Relaxed structures: B2Te5

Films of B2Te5 with (100) faces were cut to different thicknesses. Each has the bulk's composition, and bare surfaces. The in-plane lattice was held at the bulk's, and all atoms relaxed.

The (100) surface of B2Te5 (I4/m), 4.0 Å film, relaxed in PBE:
7
Lattice="6.1622 0 0 0 7.9781 0 0 0 15.4195" pbc="T T F"
Te 3.081 6.789 6.519
Te 0 1.336 6.678
B 1.509 0 7.71
B 4.654 0 7.71
Te 3.081 3.989 7.71
Te 0 6.642 8.742
Te 3.081 1.19 8.9

The (100) surface of B2Te5 (I4/m), 8.0 Å film, relaxed in PBE:
14
Lattice="6.1622 0 0 0 7.9781 0 0 0 19.414" pbc="T T F"
Te 0 1.11 6.473
Te 3.081 6.844 6.626
B 1.541 0.108 7.767
B 4.621 0.108 7.767
Te 3.081 4.021 7.866
Te 0 6.859 8.986
Te 3.081 1.227 9.057
Te 0 2.763 10.357
Te 3.081 5.108 10.428
Te 0 7.946 11.548
B 1.54 3.881 11.647
B 4.622 3.881 11.647
Te 0 5.123 12.788
Te 3.081 2.879 12.941

The (100) surface of B2Te5 (I4/m), 12.0 Å film, relaxed in PBE:
21
Lattice="6.1622 0 0 0 7.9781 0 0 0 23.4086" pbc="T T F"
Te 0 1.265 6.601
Te 3.081 6.89 6.649
B 1.518 0.121 7.808
B 4.644 0.121 7.808
Te 3.081 4.11 7.971
Te 0 6.799 8.922
Te 3.081 1.237 9.112
Te 0 2.829 10.463
Te 3.081 5.238 10.549
Te 0 0 11.704
B 1.52 3.989 11.704
B 4.642 3.989 11.704
Te 3.081 2.74 12.859
Te 0 5.149 12.946
Te 3.081 6.741 14.296
Te 0 1.179 14.487
Te 3.081 3.868 15.438
B 1.518 7.857 15.601
B 4.644 7.857 15.601
Te 3.081 1.088 16.759
Te 0 6.713 16.808

The (100) surface of B2Te5 (I4/m), 16.0 Å film, relaxed in PBE:
28
Lattice="6.1622 0 0 0 7.9781 0 0 0 27.4032" pbc="T T F"
Te 0 1.167 6.478
Te 3.081 6.839 6.593
B 1.525 0.093 7.737
B 4.637 0.093 7.737
Te 3.081 4.055 7.889
Te 0 6.829 8.93
Te 3.081 1.206 9.026
Te 0 2.784 10.392
Te 3.081 5.167 10.448
Te 0 0.001 11.646
B 1.53 3.929 11.643
B 4.632 3.929 11.643
Te 3.081 2.751 12.82
Te 0 5.141 12.835
Te 0 1.238 14.583
Te 3.081 6.826 14.568
B 1.551 0.06 15.76
B 4.611 0.06 15.76
Te 3.081 3.988 15.757
Te 3.081 1.205 17.011
Te 0 6.8 16.955
Te 0 2.783 18.377
Te 3.081 5.138 18.473
Te 0 7.912 19.514
B 1.556 3.896 19.667
B 4.606 3.896 19.667
Te 0 5.128 20.81
Te 3.081 2.822 20.925
